Relaxed structures: CoFe2O4

In CoFe2O4 at 5 GPa, every Co atom was replaced by Mg, Mn or Ni. Each began in the structure of CoFe2O4, and the atoms and the lattice relaxed at 5 GPa within its symmetry.

NiFe2O4 (Fd-3m), at 5 GPa, spin-polarized, relaxed in PBEsol (GPAW):
{"group": "Fd-3m", "origin": 2, "cell": {"a": 7.976}, "sites": [["Fe", "16d", 0, 0, 0.5], ["Ni", "8a", 0.125, 0.125, 0.125], ["O", "32e", 0.0107, 0.0107, 0.7393]]}
